Computed properties of BiSb3Se4Cl4 (Cm)

This crystal was built from SbSeCl (P21/m) by replacing 25% of the Sb by Bi in an ordered pattern.

Our DFT code relaxed the cell in rVV10, with our DFT code's soft PAW datasets, plane waves to 420 eV, Gaussian smearing of 0.02 eV. A copy was also relaxed with the hybrid HSE06+D3(BJ) (our DFT code) and the machine-learned potential MACE-MPA-0+D3(BJ).

Computing times, on virtual CPUs of a shared AMD EPYC server
Method | k-points | One run
rVV10 (our DFT code) | 4×4×4 | 66 s on 1 CPU
r2SCAN+D3(BJ) (our DFT code) | 4×4×4 | 48 s on 1 CPU
DD-r2SCANH (our DFT code) | 2×2×2 | 84 s on 1 CPU
HSE06+D3(BJ) (our DFT code) | 2×2×2 | 60 s on 1 CPU
HSE06+D3(BJ) (VASP) | 2×2×2 | not given
MACE-MPA-0+D3(BJ) | n/a | under 1 s on 1 CPU
One run is the wall time to compute the 12-atom cell from scratch, at fixed geometry with those k-points, plus any analysis of its bands, orbitals and charges, which differs between methods. One run of DD-r2SCANH (our DFT code) leaves out the run for its permittivity. Semilocal runs correct the energies, forces and stresses of HSE06+D3(BJ) (our DFT code) and HSE06+D3(BJ) (VASP) for a coarse k-mesh, and a single run's time leaves them out.

Spin-orbit coupling is left out of the properties listed below, though the crystal holds Bi and Sb. HSE06+D3(BJ) (our DFT code): In tests on layered crystals, this functional made a layer's own lattice about 1% too small, and put the layers about 3% too close. The HSE06+D3(BJ) k-mesh is coarse, which can put its gap about 0.05 eV off. The geometry comes from the rVV10 functional, which tends to make lattice constants too large, by up to about 3%.

Property | rVV10 | HSE06+D3(BJ) | MACE-MPA-0+D3(BJ)
Band gap (eV) | 0.73 | 1.59 | n/a
Formation energy (eV/atom) | −0.645 | −0.590 | −0.667
Volume per atom (Å³) | 29.38 | 27.78 | 29.05
Bulk modulus (GPa) | 23 | n/a | n/a

In rVV10 the gap is indirect; the valence edge is mainly Se p.

At 0 K, rVV10 finds no imaginary vibration at the zone centre, though r2SCAN+D3(BJ) in our DFT code finds it unstable, with imaginary vibration at the zone centre (down to 39i cm⁻¹).

data_BiSb3Se4Cl4
_symmetry_space_group_name_H-M 'Cm'
_symmetry_Int_Tables_number 8
_cell_length_a 12.06
_cell_length_b 8.2
_cell_length_c 9.3
_cell_angle_alpha 90
_cell_angle_beta 129.95
_cell_angle_gamma 90
loop_
_atom_site_label
_atom_site_fract_x
_atom_site_fract_y
_atom_site_fract_z
Cl1 0.7757 0 0.5777
Cl2 0.2898 0 0.6084
Cl3 0.4682 0.2568 0.4063
Se1 0.7164 0 0.9076
Se2 0.2225 0 0.9254
Se3 0.0266 0.2438 0.0774
Bi1 0.7481 0 0.2464
Sb1 0.2337 0 0.2294
Sb2 0.0122 0.2532 0.7688